Relaxed structures: Ti4MnRh3

In Ti4MnRh3, a fraction x of the Rh atoms was replaced by Co. Every composition used one cell of 16 atoms with 6 of these sites, and the atoms and the lattice relaxed.

Ti4MnRh3 (P4/mmm), relaxed in PBEsol (VASP):
{"group": "P4/mmm", "cell": {"a": 2.949, "c": 12.831}, "sites": [["Mn", "1c", 0.5, 0.5, 0], ["Rh", "1d", 0.5, 0.5, 0.5], ["Rh", "2h", 0.5, 0.5, 0.2401], ["Ti", "2g", 0, 0, 0.111], ["Ti", "2g", 0, 0, 0.3688]]}

Ti4MnCo3 (P4/mmm), relaxed in PBEsol (VASP):
{"group": "P4/mmm", "cell": {"a": 2.956, "c": 11.516}, "sites": [["Co", "1d", 0.5, 0.5, 0.5], ["Co", "2h", 0.5, 0.5, 0.2544], ["Mn", "1c", 0.5, 0.5, 0], ["Ti", "2g", 0, 0, 0.1225], ["Ti", "2g", 0, 0, 0.3748]]}
